Relaxed structures: Ni4AuCuSn2

In Ni4AuCuSn2, one Ni atom in 16 (next to 3 Au, 1 Cu, 6 Ni and 4 Sn) was replaced by Li, Al or Fe. All runs used one cell of 32 atoms, in which the atoms and the lattice relaxed.

Ni4AuCuSn2 (R-3m), relaxed in PBEsol:
{"group": "R-3m", "cell": {"a": 4.234, "c": 20.936}, "sites": [["Au", "3b", 0, 0, 0.5], ["Cu", "3a", 0, 0, 0], ["Ni", "6c", 0, 0, 0.1194], ["Ni", "6c", 0, 0, 0.3723], ["Sn", "6c", 0, 0, 0.2513]]}

Li substituting for Ni (next to 3 Au, 1 Cu, 6 Ni and 4 Sn) in Ni4AuCuSn2 (R-3m), 1 in 16, relaxed in PBEsol:
{"group": "R3m", "cell": {"a": 8.481, "c": 20.959}, "sites": [["Au", "3a", 0, 0, 0.0017], ["Au", "9b", 0.1678, 0.3355, 0.3317], ["Cu", "3a", 0, 0, 0.5009], ["Cu", "9b", 0.0011, 0.5005, 0.4998], ["Li", "3a", 0, 0, 0.6266], ["Ni", "3a", 0, 0, 0.1284], ["Ni", "3a", 0, 0, 0.3808], ["Ni", "3a", 0, 0, 0.8759], ["Ni", "9b", 0.0062, 0.5031, 0.3796], ["Ni", "9b", 0.0078, 0.5039, 0.1259], ["Ni", "9b", 0.1674, 0.3348, 0.9536], ["Ni", "9b", 0.1677, 0.3354, 0.2049], ["Sn", "3a", 0, 0, 0.2483], ["Sn", "3a", 0, 0, 0.7573], ["Sn", "9b", 0.0031, 0.5015, 0.7504], ["Sn", "9b", 0.1688, 0.3376, 0.5807]]}

Al substituting for Ni (next to 3 Au, 1 Cu, 6 Ni and 4 Sn) in Ni4AuCuSn2 (R-3m), 1 in 16, relaxed in PBEsol:
{"group": "R3m", "cell": {"a": 8.491, "c": 21.175}, "sites": [["Al", "3a", 0, 0, 0.3969], ["Au", "3a", 0, 0, 0.0016], ["Au", "9b", 0.0224, 0.5112, 0.9998], ["Cu", "3a", 0, 0, 0.5144], ["Cu", "9b", 0.0098, 0.5049, 0.4955], ["Ni", "3a", 0, 0, 0.1388], ["Ni", "3a", 0, 0, 0.6353], ["Ni", "3a", 0, 0, 0.8781], ["Ni", "9b", 0.0074, 0.5037, 0.8722], ["Ni", "9b", 0.0106, 0.5053, 0.6145], ["Ni", "9b", 0.0192, 0.5096, 0.3716], ["Ni", "9b", 0.0296, 0.5148, 0.124], ["Sn", "3a", 0, 0, 0.2528], ["Sn", "3a", 0, 0, 0.7592], ["Sn", "9b", 0.0081, 0.504, 0.2455], ["Sn", "9b", 0.0338, 0.5169, 0.7514]]}

Fe substituting for Ni (next to 3 Au, 1 Cu, 6 Ni and 4 Sn) in Ni4AuCuSn2 (R-3m), 1 in 16, spin-polarized, relaxed in PBEsol:
{"group": "R3m", "cell": {"a": 8.469, "c": 20.998}, "sites": [["Au", "3a", 0, 0, 0.9976], ["Au", "9b", 0.173, 0.346, 0.3338], ["Cu", "3a", 0, 0, 0.493], ["Cu", "9b", 0.1684, 0.3368, 0.8358], ["Fe", "3a", 0, 0, 0.3702], ["Ni", "3a", 0, 0, 0.1237], ["Ni", "3a", 0, 0, 0.6093], ["Ni", "3a", 0, 0, 0.869], ["Ni", "9b", 0.1695, 0.3391, 0.4622], ["Ni", "9b", 0.1698, 0.3395, 0.7167], ["Ni", "9b", 0.171, 0.3419, 0.2069], ["Ni", "9b", 0.1716, 0.3432, 0.9568], ["Sn", "3a", 0, 0, 0.2431], ["Sn", "3a", 0, 0, 0.7487], ["Sn", "9b", 0.1688, 0.3375, 0.0862], ["Sn", "9b", 0.1702, 0.3404, 0.5834]]}
